SrCd2Br6 (C2/m)

SrCd2Br6 was derived from SrZn2F6 (C2/m) by replacing Zn by Cd, then replacing F by Br.

Method
HSE06: hybrid DFT (VASP), gave the structure
r2SCAN: meta-GGA DFT (VASP), relaxed for itself
SevenNet-l3i5+D3(BJ): machine-learned potential, relaxed for itself
GLLB-SC: DFT with a model potential (GPAW), at the HSE06 geometry

Computing times, on virtual CPUs of a shared Intel Xeon server
Method | k-points | One run
HSE06 (VASP) | 3×3×2 | not given
r2SCAN (VASP) | 5×5×3 | not given
GLLB-SC (GPAW) | 5×5×3 | 6.1 min on 2 CPUs
LC-ωPBE (VASP) | 3×3×2 | not given
SevenNet-l3i5+D3(BJ) | n/a | under 1 s on 1 CPU
One run is the wall time to compute the 9-atom cell from scratch, at fixed geometry with those k-points, plus any analysis of its bands, orbitals and charges, which differs between methods. Semilocal runs correct the energies, forces and stresses of HSE06 (VASP) for a coarse k-mesh, and a single run's time leaves them out.

The formation energy's elemental references include the Br2 molecule. The HSE06 k-mesh is coarse, which can put its gap about 0.05 eV off.

Properties
Band gap (eV): HSE06 gives 3.67, r2SCAN gives 3.07, GLLB-SC gives 4.34
Formation energy (eV/atom): HSE06 gives −1.438, r2SCAN gives −1.564, SevenNet-l3i5+D3(BJ) gives −1.439
Volume per atom (Å³): HSE06 gives 34.43, r2SCAN gives 34.09, SevenNet-l3i5+D3(BJ) gives 33.23
Harmonic-mean electron mass (m_e): r2SCAN gives 0.366, GLLB-SC gives 0.427

In HSE06 the gap is indirect; the conduction edge is mainly Cd s and Br s. LC-ωPBE typically makes a semiconductor's gap 4.5 eV too wide. The hybrid LC-ωPBE in the program VASP disagrees on the band gap, giving 8.67 eV.

Stability
At 0 K, SevenNet-l3i5+D3(BJ) finds almost no stiffness against one strain.

Structure
The crystal is monoclinic (C2/m). Its primitive cell in extended XYZ format, in Å:
9
Lattice="7.2028 -2.7227 -0.2472 7.2028 2.7227 -0.2472 -5.3726 0 8.0853" pbc="T T T"
Br -3.398 0 5.697
Br 12.431 0 1.893
Br 1.802 0 3.081
Br 7.231 0 4.51
Br 0.162 0 7.252
Br 8.871 0 0.339
Cd -0.674 0 4.726
Cd 9.707 0 2.865
Sr 0 0 0

Sr has 8 Br at 3.10 to 3.57 Å; Cd has 6 Br at 2.66 to 2.97 Å.